Relaxed structures from a DFT study of Si on N's site in AlN (P63mc)

They can include metastable forms and reference structures, such as a clean host or a free molecule. Learned potentials proposed many of the starting structures, and made any amorphous part.

A periodic cell (Al78N77Si, charge +5), relaxed in r2SCAN:
156
Lattice="10.8748 2.6908 4.9791 6.2141 5.3816 -9.9581 -1.5535 8.0724 9.9581" pbc="T T T"
Si 7.509 6.424 -8.423
Al 8.984 5.578 -6.58
N 10.715 6.253 -5.684
N 4.692 6.282 -5.58
N 7.824 6.25 -5.381
Al 6.234 7.164 -4.955
Al 12.405 7.179 -4.988
Al 4.65 4.483 -4.946
Al 7.661 4.443 -4.789
Al 9.309 7.292 -4.789
N 4.668 4.494 -3.062
N 6.22 7.17 -3.07
N 12.409 7.16 -3.091
N 15.548 7.169 -3.087
N 7.773 9.85 -3.053
N 10.885 9.874 -3.07
N 14.005 9.864 -3.091
N 7.769 4.465 -2.964
N 9.349 7.188 -2.966
Al 3.118 3.622 -2.479
Al 4.665 6.288 -2.463
Al 13.963 6.257 -2.482
Al 6.209 8.954 -2.473
Al 12.417 8.966 -2.487
Al 6.193 3.58 -2.436
Al 7.761 6.289 -2.437
Al 10.888 6.27 -2.41
Al 15.408 8.878 -2.435
Al 9.344 8.995 -2.438
N 3.103 3.596 -0.572
N 6.201 3.595 -0.56
N 4.653 6.278 -0.57
N 7.763 6.289 -0.557
N 13.988 6.286 -0.583
N 6.2 8.96 -0.581
N 9.345 8.972 -0.564
N 12.448 8.97 -0.595
N 7.788 11.636 -0.565
N 4.648 11.652 -0.576
N 10.892 11.658 -0.583
N 13.992 11.654 -0.593
N 10.889 6.265 -0.512
N 1.527 0.911 -0.339
Al 3.208 1.839 -0.079
Al 6.221 12.445 -0.08
Al 4.661 4.503 0.026
Al 7.754 4.5 0.009
Al 3.108 7.183 0.019
Al 6.201 7.169 0.023
Al 9.315 7.181 0.009
Al 12.447 7.193 0.014
Al 4.651 9.845 0.016
Al 7.77 9.805 -0.031
Al 10.897 9.867 0.011
Al 13.986 9.878 0.016
Al 9.354 12.538 -0.033
Al 10.872 4.489 0.067
N 2.981 1.672 1.923
N 4.623 4.444 1.923
N 1.566 4.475 1.899
N 7.747 4.499 1.901
N 3.115 7.184 1.918
N 6.196 7.16 1.918
N 9.309 7.183 1.902
N 12.456 7.206 1.906
N 7.753 9.789 1.868
N 4.677 9.906 1.918
N 10.874 9.873 1.91
N 13.995 9.871 1.906
N 15.543 12.547 1.903
N 9.294 12.571 1.898
N 12.424 12.552 1.901
N 6.254 12.723 1.92
N 10.88 4.484 2.113
Al 9.226 3.529 2.436
Al 10.885 6.393 2.442
Al 7.831 11.5 2.354
Al 9.495 14.372 2.352
Al 3.082 3.587 2.546
Al 6.208 3.617 2.496
Al 1.57 6.308 2.507
Al 4.649 6.268 2.508
Al 7.758 6.287 2.493
Al 6.188 8.938 2.501
Al 3.116 8.976 2.51
Al 9.338 8.956 2.492
Al 12.444 8.998 2.507
Al 10.898 11.648 2.506
Al 4.647 11.673 2.541
Al 13.986 11.657 2.502
Al 12.457 14.324 2.497
Al 10.788 4.535 4.312
N 7.709 11.82 4.274
N 0.015 3.563 4.383
N 3.101 3.598 4.423
N 6.192 3.577 4.392
N 9.267 3.554 4.354
N 1.557 6.272 4.408
N 4.664 6.286 4.402
N 7.769 6.281 4.392
N 10.871 6.343 4.361
N 3.109 8.97 4.413
N 6.217 8.993 4.395
N 9.307 9.01 4.391
N 12.426 8.985 4.406
N 4.65 11.664 4.42
N 10.857 11.672 4.4
N 13.973 11.665 4.403
N 12.391 14.34 4.395
Al 1.556 4.497 5.018
Al 4.666 4.51 4.996
Al 7.745 4.492 4.969
Al 3.115 7.175 4.993
Al 6.218 7.185 4.982
Al 9.298 7.203 4.97
Al 12.432 7.204 4.977
Al 1.577 9.879 4.99
Al 4.655 9.856 5
Al 7.754 9.889 4.967
Al 10.877 9.875 4.999
Al 9.35 12.542 5.035
Al 12.425 12.545 5.004
Al 13.955 15.229 4.972
N 0.013 7.154 6.929
N 3.115 7.173 6.903
N 6.232 7.182 6.879
N 9.332 7.168 6.87
N 1.576 9.877 6.932
N 4.672 9.874 6.897
N 7.778 9.905 6.862
N 10.88 9.872 6.904
N 12.425 12.549 6.906
N 9.318 12.562 6.91
Al 0.058 8.938 7.327
Al 1.586 6.252 7.47
Al 4.685 6.284 7.472
Al 7.768 6.282 7.475
Al 10.888 6.449 7.529
Al 3.147 8.959 7.466
Al 6.233 8.973 7.459
Al 9.319 8.991 7.471
Al 7.781 11.661 7.548
Al 10.88 11.657 7.519
N 3.141 8.963 9.393
N 6.243 8.965 9.355
N 9.335 8.954 9.372
N 7.784 11.661 9.449
N 10.87 11.664 9.457
Al 4.724 9.883 9.923
Al 6.23 7.173 9.956
Al 9.313 7.162 9.972
Al 7.784 9.842 9.965
Al 10.88 9.842 9.966
N 4.733 9.905 11.826
N 7.779 9.832 11.86
Al 9.318 8.938 12.451

A periodic cell (Al32N31Si, charge +5), relaxed in r2SCAN:
64
Lattice="7.7677 2.6908 -4.9791 -1.5535 8.0724 -4.9791 7.7677 2.6908 4.9791" pbc="T T T"
N 4.716 9.849 -8.108
N 7.765 9.832 -8.036
Al 6.217 8.924 -7.444
N 4.651 6.231 -5.57
N 7.755 6.251 -5.585
N 3.073 8.914 -5.621
N 10.896 11.627 -5.623
N 6.183 8.926 -5.53
N 9.322 8.931 -5.53
Al 7.752 4.448 -5.339
Al 4.597 9.84 -5.057
Al 10.902 9.852 -5.057
Al 3.099 7.135 -5.019
Al 6.201 7.124 -5.025
Al 9.307 7.127 -5.024
Al 7.751 9.803 -5
Al 12.441 12.505 -5.035
Al -0.004 7.228 -4.91
N 4.535 9.889 -3.172
N 10.992 9.887 -3.162
N 1.557 4.442 -3.082
N 4.654 4.446 -3.117
N 10.826 4.461 -3.11
N 3.098 7.132 -3.118
N 12.365 7.164 -3.101
N 14.002 9.831 -3.084
N 6.347 7.093 -3.041
N 9.16 7.093 -3.031
N 7.762 9.721 -3.045
Si 7.751 5.96 -2.676
Al 6.022 9.034 -2.729
Al 9.504 9.036 -2.722
Al 3.103 3.528 -2.487
Al 6.068 3.49 -2.469
Al 1.575 6.224 -2.469
Al 4.64 6.214 -2.51
Al 10.864 6.225 -2.483
Al 3.06 8.931 -2.53
Al 12.456 8.931 -2.484
Al 10.893 11.646 -2.528
Al 9.465 3.478 -2.405
Al 7.766 8.016 -1.604
N 7.765 6.285 -0.753
N 6.299 8.863 -0.715
N 9.233 8.862 -0.71
N 1.55 0.863 -0.609
N 3.082 3.548 -0.594
N 6.207 3.581 -0.626
N 9.31 3.55 -0.567
N 4.641 6.221 -0.639
N 10.901 6.214 -0.607
N 13.98 6.217 -0.634
Al 3.102 1.767 -0.03
Al 7.755 4.432 -0.006
Al 10.911 4.436 -0.003
Al 4.615 4.453 -0.016
Al 12.436 7.125 -0.027
Al 6.093 7.077 0.056
Al 9.441 7.078 0.059
N 7.758 4.447 1.899
N 10.878 4.429 1.881
Al 6.144 3.579 2.428
Al 9.341 3.529 2.453
Al 7.776 6.258 2.457

A periodic cell (Al78N77Si, charge +5), relaxed in r2SCAN:
156
Lattice="10.8748 2.6908 4.9791 6.2141 5.3816 -9.9581 -1.5535 8.0724 9.9581" pbc="T T T"
Al 7.955 6.199 -7.395
N 4.664 6.308 -5.565
N 7.761 6.312 -5.569
N 10.878 6.276 -5.563
Al 4.663 4.476 -4.954
Al 7.751 4.484 -4.955
Al 6.215 7.168 -4.969
Al 12.433 7.174 -4.972
Al 9.358 7.166 -4.937
N 4.66 4.501 -3.073
N 7.747 4.516 -3.07
N 6.22 7.214 -3.104
N 9.329 7.176 -3.057
N 12.429 7.174 -3.068
N 15.54 7.186 -3.078
N 7.769 9.859 -3.055
N 10.869 9.868 -3.075
N 13.975 9.878 -3.085
Al 3.119 3.599 -2.481
Al 6.203 3.592 -2.483
Al 4.678 6.286 -2.487
Al 7.767 6.298 -2.47
Al 10.88 6.272 -2.461
Al 13.963 6.259 -2.483
Al 12.392 8.961 -2.473
Al 15.345 8.877 -2.414
Al 6.217 8.971 -2.438
Al 9.34 8.96 -2.442
N 1.573 0.897 -0.582
N 3.104 3.592 -0.566
N 6.216 3.584 -0.587
N 4.696 6.28 -0.601
N 7.777 6.281 -0.58
N 10.876 6.281 -0.553
N 13.988 6.295 -0.588
N 6.219 8.975 -0.563
N 9.321 8.976 -0.558
N 12.424 8.973 -0.577
N 13.95 11.642 -0.583
N 4.664 11.673 -0.581
N 7.765 11.662 -0.566
N 10.863 11.656 -0.588
Al 3.178 7.208 -0.057
Al 3.135 1.797 -0.008
Al 4.675 4.492 -0.004
Al 7.76 4.487 0
Al 10.862 4.503 0.032
Al 6.236 7.178 0.017
Al 9.316 7.185 0.018
Al 12.432 7.184 0.013
Al 4.669 9.88 0.014
Al 7.771 9.869 0.031
Al 10.869 9.87 0.031
Al 13.947 9.859 0.044
Al 6.215 12.553 0.005
Al 9.323 12.557 0.015
Al 12.39 12.556 0.013
N 3.229 7.233 1.846
N 3.116 1.812 1.895
N 4.631 4.494 1.901
N 7.758 4.487 1.902
N 6.242 7.179 1.912
N 9.32 7.192 1.928
N 12.442 7.193 1.923
N 4.671 9.898 1.905
N 7.767 9.877 1.933
N 10.879 9.866 1.946
N 13.988 9.876 1.93
N 6.202 12.585 1.901
N 9.323 12.566 1.912
N 12.424 12.556 1.906
N 15.544 12.556 1.916
N 1.405 4.438 1.962
N 10.875 4.481 1.975
Al 1.739 6.383 2.26
Al 9.281 3.558 2.445
Al 10.88 6.32 2.437
Al 3.131 3.574 2.517
Al 6.206 3.587 2.487
Al 4.721 6.279 2.494
Al 7.777 6.279 2.495
Al 3.135 9.013 2.488
Al 6.208 8.972 2.487
Al 9.315 8.982 2.51
Al 12.438 8.98 2.514
Al 4.665 11.669 2.509
Al 7.781 11.664 2.492
Al 10.872 11.666 2.509
Al 13.966 11.669 2.515
Al 9.363 14.349 2.499
Al 12.429 14.345 2.491
N -0.002 3.645 4.234
N 1.467 6.202 4.278
N 3.135 3.568 4.395
N 6.216 3.585 4.388
N 9.302 3.574 4.381
N 4.645 6.27 4.387
N 7.771 6.279 4.415
N 10.874 6.296 4.386
N 3.082 8.955 4.379
N 6.181 8.966 4.38
N 4.654 11.67 4.397
N 7.751 11.695 4.383
N 10.873 11.653 4.422
N 13.99 11.684 4.394
N 12.432 14.353 4.393
N 9.298 8.977 4.464
N 12.45 8.973 4.463
Al 10.87 4.476 4.561
Al 9.314 7.169 4.934
Al 12.434 7.166 4.935
Al 7.696 9.905 4.919
Al 4.688 4.483 4.992
Al 7.752 4.482 4.966
Al 3.117 7.18 4.967
Al 6.202 7.182 4.975
Al 1.564 9.893 4.987
Al 4.639 9.867 4.979
Al 10.875 9.87 4.958
Al 9.318 12.559 4.99
Al 12.43 12.562 4.984
Al 13.98 15.234 4.979
Al 1.677 4.426 5.077
N 7.644 9.932 6.826
N 9.461 7.129 6.941
N 0.009 7.166 6.899
N 3.086 7.161 6.853
N 6.23 7.181 6.878
N 10.874 9.761 6.941
N 1.556 9.879 6.883
N 4.626 9.872 6.873
N 9.321 12.538 6.896
N 12.423 12.535 6.889
Al 9.134 9.077 7.238
Si 10.87 5.983 7.287
Al 1.566 6.272 7.512
Al 4.653 6.275 7.473
Al 7.735 6.261 7.496
Al 0.041 8.967 7.457
Al 3.098 8.965 7.469
Al 6.147 8.973 7.465
Al 7.735 11.712 7.48
Al 10.87 11.671 7.498
Al 10.876 8.055 8.381
N 9.41 8.895 9.257
N 3.113 8.963 9.368
N 6.228 8.958 9.356
N 7.783 11.646 9.381
N 10.869 11.682 9.394
Al 7.754 9.86 9.936
Al 9.198 7.117 10.049
Al 4.666 9.868 9.956
Al 10.879 9.969 10.044
N 7.79 9.839 11.823
N 4.672 9.872 11.854
Al 9.322 8.969 12.478

A periodic cell (Al32N31Si, charge +5), relaxed in HSE06:
64
Lattice="7.7677 2.6908 -4.9791 -1.5535 8.0724 -4.9791 7.7677 2.6908 4.9791" pbc="T T T"
N 4.718 9.873 -8.088
N 7.763 9.848 -8.045
Al 6.215 8.973 -7.413
Al 7.77 4.405 -5.761
N 3.083 8.909 -5.595
N 10.9 11.616 -5.592
N 4.637 6.22 -5.521
N 6.196 8.949 -5.523
N 9.305 8.947 -5.526
N 7.754 6.156 -5.168
Al 6.145 7.172 -5.051
Al 9.362 7.166 -5.061
Al 3.086 7.133 -4.991
Al 4.607 9.831 -5.02
Al 7.751 9.833 -4.988
Al 10.869 9.848 -5.001
Al 12.443 12.51 -5.015
Al -0.009 7.172 -4.949
Si 7.751 5.926 -3.397
N 4.693 4.455 -3.073
N 10.833 4.455 -3.081
N 3.114 7.129 -3.096
N 12.34 7.155 -3.079
N 4.583 9.836 -3.139
N 7.766 9.788 -3.091
N 10.926 9.858 -3.105
N 6.38 7.072 -2.978
N 9.127 7.059 -2.968
N 1.621 4.477 -2.95
N 13.923 9.862 -2.946
Al 6.117 9.038 -2.631
Al 9.407 9.025 -2.621
Al 6.157 3.542 -2.454
Al 4.663 6.224 -2.464
Al 3.074 8.916 -2.504
Al 10.91 11.645 -2.507
Al 3.158 3.526 -2.438
Al 9.4 3.524 -2.431
Al 10.832 6.218 -2.444
Al 1.575 6.276 -2.44
Al 12.395 8.91 -2.424
Al 7.759 7.58 -1.522
N 13.967 6.193 -0.656
N 6.31 8.809 -0.694
N 9.217 8.805 -0.688
N 1.588 0.822 -0.642
N 3.103 3.533 -0.556
N 6.223 3.58 -0.58
N 9.306 3.575 -0.565
N 4.622 6.225 -0.584
N 10.917 6.226 -0.567
N 7.764 6.326 -0.142
Al 3.099 1.744 -0.001
Al 4.628 4.45 0.014
Al 7.763 4.428 0.023
Al 10.92 4.444 0.001
Al 12.471 7.113 0.013
Al 6.002 7.129 0.183
Al 9.53 7.13 0.182
N 10.914 4.456 1.882
Al 7.771 6.309 1.964
N 7.759 4.437 2.086
Al 6.073 3.518 2.43
Al 9.433 3.507 2.436

A periodic cell (Al32N31Si, charge +4, net moment 1 μB), relaxed in HSE06:
64
Lattice="7.7677 2.6908 -4.9791 -1.5535 8.0724 -4.9791 7.7677 2.6908 4.9791" pbc="T T T"
N 4.698 9.835 -8.103
N 7.813 9.763 -8.056
Al 6.22 8.984 -7.432
Al 7.77 4.413 -5.74
N 3.077 8.909 -5.585
N 10.9 11.612 -5.601
N 4.633 6.219 -5.524
N 9.313 8.938 -5.519
N 6.192 8.974 -5.541
N 7.74 6.184 -5.189
Al 6.129 7.204 -5.068
Al 3.084 7.13 -4.986
Al 9.361 7.161 -5.038
Al 7.757 9.835 -4.985
Al 10.873 9.849 -5.002
Al 4.601 9.852 -5.027
Al 12.437 12.504 -5.011
Al 4.715 4.421 -4.946
Al 0 7.163 -4.942
Si 7.664 5.963 -3.399
N 4.763 4.44 -3.056
N 10.77 4.425 -3.064
N 3.124 7.118 -3.094
N 12.319 7.149 -3.078
N 7.76 9.794 -3.084
N 4.552 9.851 -3.14
N 10.923 9.855 -3.104
N 1.658 4.451 -2.953
N 9.112 7.079 -2.979
N 6.325 7.174 -3.018
N 13.925 9.85 -2.938
Al 9.403 9.026 -2.624
Al 6.094 9.064 -2.63
Al 6.353 3.563 -2.488
Al 4.686 6.224 -2.471
Al 3.039 8.913 -2.51
Al 10.915 11.647 -2.503
Al 3.212 3.52 -2.434
Al 9.263 3.472 -2.439
Al 1.597 6.248 -2.436
Al 10.805 6.197 -2.446
Al 12.388 8.904 -2.426
Al 7.749 7.585 -1.537
N 13.969 6.192 -0.657
N 6.311 8.813 -0.692
N 9.226 8.805 -0.694
N 1.585 0.817 -0.646
N 6.223 3.591 -0.567
N 4.631 6.229 -0.584
N 10.925 6.225 -0.566
N 3.103 3.528 -0.547
N 9.329 3.567 -0.526
N 7.769 6.335 -0.142
Al 3.085 1.738 0.018
Al 4.636 4.447 0.006
Al 7.772 4.424 0.014
Al 10.922 4.436 0.001
Al 6.01 7.133 0.192
Al 9.533 7.128 0.178
N 10.923 4.454 1.887
Al 7.787 6.312 1.983
N 7.756 4.444 2.095
Al 6.065 3.529 2.428
Al 9.432 3.516 2.429

A periodic cell (Al32N31Si, charge +3, net moment 2 μB), relaxed in HSE06:
64
Lattice="7.7677 2.6908 -4.9791 -1.5535 8.0724 -4.9791 7.7677 2.6908 4.9791" pbc="T T T"
N 7.78 9.845 -8.026
N 4.672 9.873 -8.04
Al 3.127 8.959 -7.455
Al 6.219 8.976 -7.42
N 3.107 8.964 -5.567
N 10.882 11.639 -5.556
N 4.673 6.272 -5.512
N 6.229 8.908 -5.532
N 9.3 8.902 -5.524
Al 4.679 4.481 -4.961
N 7.763 6.004 -5.022
Al -0.002 7.185 -4.951
Al 4.66 9.816 -4.989
Al 7.766 9.807 -4.962
Al 10.842 9.852 -4.953
Al 12.419 12.572 -4.967
Al 6.19 7.147 -4.853
Al 9.331 7.143 -4.855
Al 3.113 7.189 -4.942
Si 7.778 4.909 -3.572
N 4.607 4.49 -3.055
N 10.921 4.487 -3.067
N 12.371 7.204 -3.088
N 7.778 9.831 -3.082
N 4.641 9.851 -3.115
N 10.89 9.883 -3.061
N 1.575 4.488 -3.044
N 3.091 7.163 -3.049
N 13.925 9.893 -3.044
N 6.176 7.244 -2.943
N 9.33 7.23 -2.944
Al 3.134 8.939 -2.47
Al 6.179 9.054 -2.46
Al 6.03 3.515 -2.426
Al 9.514 3.494 -2.422
Al 3.078 3.572 -2.439
Al 1.566 6.253 -2.436
Al 4.628 6.28 -2.443
Al 10.869 6.274 -2.446
Al 9.368 9.034 -2.445
Al 12.409 8.972 -2.431
Al 7.75 6.734 -2.101
Al -0.005 1.723 -0.983
N 1.594 0.861 -0.678
N 13.933 6.243 -0.692
N 6.21 3.583 -0.562
N 9.325 3.572 -0.555
N 4.622 6.269 -0.565
N 10.9 6.272 -0.567
N 6.211 9 -0.569
N 9.324 8.988 -0.559
N 3.076 3.57 -0.548
N 7.757 6.322 -0.268
Al 3.112 1.778 0.005
Al 7.767 4.413 -0.01
Al 4.614 4.496 0.014
Al 10.917 4.493 0.007
Al 9.462 7.247 0.055
Al 6.05 7.256 0.052
Al 7.746 6.338 1.843
N 10.92 4.5 1.888
N 7.761 4.463 2.037
Al 6.047 3.518 2.392
Al 9.472 3.512 2.4

A periodic cell (Al32N31Si, charge +2, net moment 3 μB), relaxed in HSE06:
64
Lattice="7.7677 2.6908 -4.9791 -1.5535 8.0724 -4.9791 7.7677 2.6908 4.9791" pbc="T T T"
N 4.642 9.844 -8.039
N 7.803 9.825 -8.037
Al 6.213 8.982 -7.443
Al 7.768 4.486 -5.795
N 7.764 6.336 -5.644
N 3.113 8.963 -5.556
N 6.217 8.974 -5.556
N 9.331 8.965 -5.557
N 10.884 11.656 -5.557
N 4.668 6.276 -5.541
Al 4.659 4.488 -4.973
Al 0.013 7.175 -4.97
Al 3.115 7.173 -4.957
Al 6.212 7.178 -4.973
Al 9.314 7.174 -4.969
Al 10.875 9.868 -4.966
Al 12.428 12.567 -4.969
Al 4.663 9.823 -4.95
Al 7.774 9.815 -4.944
Si 7.779 4.48 -3.381
N 1.568 4.489 -3.081
N 4.61 4.482 -3.059
N 10.929 4.478 -3.058
N 3.116 7.172 -3.062
N 6.193 7.223 -3.059
N 9.332 7.206 -3.059
N 12.384 7.198 -3.072
N 7.78 9.832 -3.069
N 4.666 9.854 -3.081
N 10.881 9.865 -3.072
N 13.942 9.896 -3.072
Al 3.063 3.577 -2.462
Al 1.6 6.245 -2.468
Al 4.661 6.28 -2.47
Al 10.865 6.276 -2.464
Al 3.16 8.948 -2.468
Al 6.203 9.016 -2.462
Al 9.356 8.997 -2.466
Al 12.419 8.977 -2.459
Al 10.87 11.619 -2.466
Al 5.919 3.429 -2.311
Al 9.628 3.412 -2.307
Al 7.759 6.616 -2.31
N 1.604 0.869 -0.663
N 13.931 6.256 -0.665
N 3.094 3.578 -0.568
N 4.658 6.282 -0.581
N 10.874 6.277 -0.577
N 6.217 8.988 -0.568
N 9.332 8.97 -0.578
N 6.193 3.584 -0.485
N 9.341 3.578 -0.483
N 7.762 6.301 -0.485
Al 3.115 1.785 0.009
Al 4.61 4.515 0.036
Al 7.766 4.487 0.043
Al 10.924 4.508 0.035
Al 6.164 7.207 0.036
Al 9.361 7.198 0.029
N 10.913 4.494 1.91
N 7.764 4.489 2.047
Al 6.108 3.547 2.408
Al 9.417 3.535 2.407
Al 7.751 6.394 2.408

A periodic cell (Al32N31Si, charge +1, net moment 2 μB), relaxed in HSE06:
64
Lattice="7.7677 2.6908 -4.9791 -1.5535 8.0724 -4.9791 7.7677 2.6908 4.9791" pbc="T T T"
N 7.837 9.777 -8.045
N 4.64 9.869 -8.033
Al 6.222 8.995 -7.451
Al 7.793 4.47 -5.637
N 7.76 6.328 -5.638
N 3.123 8.959 -5.562
N 6.22 8.978 -5.564
N 9.341 8.953 -5.555
N 10.899 11.655 -5.554
N 4.667 6.276 -5.54
Al 4.652 4.486 -4.967
Al 0.025 7.173 -4.968
Al 3.115 7.173 -4.956
Al 6.21 7.184 -4.967
Al 9.305 7.164 -4.96
Al 4.666 9.836 -4.956
Al 7.781 9.821 -4.961
Al 10.878 9.866 -4.967
Al 12.432 12.58 -4.96
Si 7.806 4.463 -3.222
N 1.553 4.47 -3.081
N 4.545 4.489 -3.063
N 10.988 4.472 -3.066
N 3.113 7.175 -3.061
N 9.31 7.195 -3.054
N 12.38 7.203 -3.066
N 6.153 7.276 -3.063
N 7.784 9.836 -3.083
N 4.676 9.877 -3.082
N 10.878 9.866 -3.072
N 13.936 9.897 -3.065
Al 3.042 3.565 -2.463
Al 1.607 6.223 -2.468
Al 4.657 6.282 -2.477
Al 10.857 6.261 -2.472
Al 3.185 8.954 -2.468
Al 6.204 9.039 -2.462
Al 9.349 8.989 -2.473
Al 12.415 8.979 -2.456
Al 10.874 11.629 -2.472
Al 9.624 3.414 -2.382
Al 5.911 3.497 -2.333
Al 7.696 6.591 -2.331
N 1.633 0.853 -0.697
N 13.935 6.263 -0.659
N 3.088 3.572 -0.564
N 4.661 6.281 -0.582
N 10.871 6.271 -0.586
N 6.219 8.997 -0.563
N 9.341 8.964 -0.584
N 6.175 3.585 -0.488
N 9.358 3.567 -0.51
N 7.753 6.318 -0.486
Al 3.122 1.776 0.012
Al 4.608 4.511 0.042
Al 7.77 4.486 0.006
Al 10.921 4.499 0.018
Al 6.167 7.211 0.043
Al 9.353 7.189 0.024
N 10.912 4.488 1.897
N 7.766 4.487 1.998
Al 9.4 3.544 2.398
Al 6.131 3.573 2.416
Al 7.741 6.36 2.416

A periodic cell (Al32N31Si, charge -1), relaxed in HSE06:
64
Lattice="7.7677 2.6908 -4.9791 -1.5535 8.0724 -4.9791 7.7677 2.6908 4.9791" pbc="T T T"
N 4.592 9.793 -8.042
N 7.855 9.772 -8.043
Al 6.217 9.01 -7.461
N 7.756 6.343 -5.702
N 9.346 8.948 -5.554
N 6.219 8.98 -5.567
N 10.907 11.652 -5.554
N 4.668 6.276 -5.539
N 3.105 8.946 -5.55
Al 7.763 4.489 -5.317
Al 4.672 4.471 -4.975
Al 0.015 7.206 -4.962
Al 6.233 7.175 -4.975
Al 9.286 7.153 -4.958
Al 10.883 9.864 -4.968
Al 12.432 12.601 -4.958
Al 3.12 7.17 -4.941
Al 4.654 9.83 -4.949
Al 7.787 9.822 -4.949
N 1.564 4.466 -3.081
N 4.548 4.463 -3.069
Si 7.78 4.479 -3.08
N 11.001 4.459 -3.064
N 12.374 7.207 -3.068
N 6.177 7.287 -3.068
N 9.352 7.274 -3.063
N 7.778 9.846 -3.071
N 4.684 9.869 -3.081
N 10.875 9.868 -3.073
N 13.929 9.901 -3.068
N 3.14 7.158 -3.049
Al 3.05 3.563 -2.457
Al 1.611 6.217 -2.465
Al 4.705 6.254 -2.484
Al 10.842 6.258 -2.482
Al 3.191 8.953 -2.466
Al 6.209 9.034 -2.457
Al 9.347 9.016 -2.462
Al 12.415 8.979 -2.461
Al 10.849 11.617 -2.462
Al 9.577 3.442 -2.361
Al 5.977 3.457 -2.364
Al 7.763 6.553 -2.364
N 1.605 0.869 -0.724
N 13.922 6.259 -0.723
N 3.074 3.568 -0.558
N 4.668 6.276 -0.583
N 10.869 6.272 -0.588
N 6.216 9.011 -0.558
N 9.342 8.985 -0.571
N 6.119 3.545 -0.476
N 9.41 3.538 -0.474
N 7.759 6.385 -0.475
Al 7.763 4.489 -0.165
Al 3.09 1.768 0.017
Al 4.604 4.495 0.041
Al 10.925 4.493 0.03
Al 6.178 7.222 0.041
Al 9.351 7.202 0.03
N 7.754 4.495 1.843
N 10.899 4.489 1.908
Al 6.172 3.597 2.383
Al 9.33 3.584 2.382
Al 7.739 6.313 2.383

A periodic cell (Al32N31Si, net moment 1 μB), relaxed in HSE06:
64
Lattice="7.7677 2.6908 -4.9791 -1.5535 8.0724 -4.9791 7.7677 2.6908 4.9791" pbc="T T T"
N 7.844 9.782 -8.046
N 4.636 9.871 -8.039
Al 6.226 9.004 -7.456
Al 3.102 8.944 -7.449
N 7.756 6.345 -5.694
N 9.345 8.947 -5.552
N 3.118 8.954 -5.56
N 6.22 8.982 -5.567
N 10.909 11.655 -5.552
N 4.666 6.278 -5.542
Al 7.774 4.482 -5.428
Al 0.022 7.196 -4.973
Al 3.116 7.172 -4.954
Al 6.224 7.178 -4.982
Al 9.289 7.15 -4.971
Al 4.661 9.834 -4.953
Al 10.879 9.866 -4.97
Al 12.436 12.601 -4.971
Al 7.787 9.816 -4.947
Si 7.825 4.453 -3.176
N 1.561 4.471 -3.085
N 4.549 4.485 -3.072
N 10.991 4.465 -3.068
N 3.121 7.17 -3.059
N 9.307 7.199 -3.06
N 12.371 7.209 -3.07
N 6.161 7.274 -3.072
N 7.781 9.832 -3.075
N 4.679 9.87 -3.086
N 10.874 9.869 -3.074
N 13.927 9.903 -3.069
Al 3.047 3.567 -2.461
Al 1.605 6.221 -2.468
Al 4.67 6.275 -2.484
Al 10.853 6.256 -2.477
Al 3.185 8.957 -2.468
Al 6.205 9.035 -2.461
Al 9.343 8.99 -2.47
Al 12.414 8.981 -2.459
Al 9.615 3.423 -2.337
Al 5.929 3.508 -2.325
Al 7.698 6.568 -2.324
N 1.624 0.858 -0.73
N 13.919 6.259 -0.716
N 3.081 3.571 -0.563
N 4.662 6.28 -0.586
N 10.869 6.271 -0.588
N 6.218 9.004 -0.563
N 9.342 8.971 -0.581
N 9.402 3.544 -0.465
N 6.145 3.568 -0.475
N 7.752 6.352 -0.475
Al 7.775 4.483 -0.081
Al 3.103 1.768 0.006
Al 4.601 4.506 0.044
Al 10.931 4.496 0.032
Al 6.168 7.22 0.044
Al 9.352 7.195 0.027
Al 12.433 7.169 -0.003
N 7.761 4.491 1.89
N 10.913 4.494 1.905
Al 6.16 3.591 2.39
Al 9.36 3.568 2.382
Al 7.74 6.327 2.39

A periodic cell (Al32N31Si, charge +2, net moment 1 μB), relaxed in HSE06:
64
Lattice="7.7677 2.6908 -4.9791 -1.5535 8.0724 -4.9791 7.7677 2.6908 4.9791" pbc="T T T"
N 7.801 9.803 -8.029
N 4.664 9.876 -8.03
Al 3.123 8.964 -7.455
Al 6.219 8.977 -7.425
N 3.117 8.965 -5.566
N 10.887 11.636 -5.555
N 4.675 6.275 -5.509
N 6.229 8.908 -5.538
N 9.304 8.892 -5.523
Al 4.678 4.482 -4.96
N 7.761 5.999 -4.99
Al 0.008 7.187 -4.952
Al 4.666 9.82 -4.984
Al 7.767 9.809 -4.976
Al 12.417 12.583 -4.955
Al 3.116 7.19 -4.939
Al 10.841 9.849 -4.95
Al 6.198 7.144 -4.831
Al 9.317 7.129 -4.833
Si 7.808 4.85 -3.487
N 1.579 4.478 -3.051
N 4.601 4.494 -3.055
N 10.938 4.483 -3.07
N 12.367 7.211 -3.086
N 7.778 9.839 -3.1
N 4.638 9.874 -3.112
N 10.883 9.886 -3.058
N 3.09 7.164 -3.046
N 13.918 9.893 -3.044
N 9.325 7.242 -2.93
N 6.131 7.31 -2.94
Al 9.49 3.481 -2.481
Al 10.858 6.272 -2.451
Al 3.142 8.944 -2.471
Al 6.178 9.08 -2.455
Al 6.047 3.539 -2.425
Al 3.078 3.569 -2.443
Al 1.575 6.237 -2.436
Al 4.636 6.29 -2.446
Al 9.355 9.031 -2.443
Al 12.404 8.976 -2.428
Al 7.694 6.654 -2.149
Al 0.022 1.698 -0.902
N 1.643 0.836 -0.73
N 13.924 6.242 -0.696
N 6.205 3.583 -0.553
N 9.324 3.569 -0.581
N 4.625 6.272 -0.563
N 10.897 6.273 -0.572
N 6.209 9.02 -0.559
N 9.333 8.993 -0.557
N 3.074 3.569 -0.548
N 7.748 6.341 -0.255
Al 3.114 1.773 0.002
Al 7.768 4.429 -0.04
Al 4.612 4.497 0.017
Al 10.911 4.489 -0.013
Al 9.445 7.244 0.037
Al 6.058 7.267 0.049
Al 7.743 6.331 1.848
N 10.924 4.504 1.868
N 7.764 4.464 2.041
Al 6.06 3.542 2.397
Al 9.468 3.521 2.379
